Relaxed structures: Sn2GeSi5

In Sn2GeSi5, a fraction x of the Ge atoms was replaced by C. Every composition used one cell of 16 atoms with 2 of these sites, and the atoms and the lattice relaxed.

Sn2GeSi5 (Cm), relaxed in PBE (VASP):
{"group": "Cm", "cell": {"a": 7.081, "b": 4.094, "c": 13.66, "beta": 100.0}, "sites": [["Ge", "2a", 0.3718, 0.5, 0.6139], ["Si", "2a", 0.1274, 0, 0.3822], ["Si", "2a", 0.1288, 0.5, 0.8867], ["Si", "2a", 0.3114, 0.5, 0.4346], ["Si", "2a", 0.3129, 0, 0.9393], ["Si", "2a", 0.3714, 0, 0.1145], ["Sn", "2a", 0.0621, 0, 0.187], ["Sn", "2a", 0.0643, 0.5, 0.6918]]}

Sn2CSi5 (Cm), relaxed in PBE (VASP):
{"group": "Cm", "cell": {"a": 6.741, "b": 3.897, "c": 13.057, "beta": 99.97}, "sites": [["C", "2a", 0.1293, 0, 0.3887], ["Si", "2a", 0.1295, 0.5, 0.8877], ["Si", "2a", 0.1788, 0, 0.5369], ["Si", "2a", 0.1903, 0.5, 0.0704], ["Si", "2a", 0.3661, 0.5, 0.5991], ["Si", "2a", 0.3769, 0, 0.1303], ["Sn", "2a", 0.4341, 0.5, 0.8013], ["Sn", "2a", 0.4452, 0, 0.3356]]}
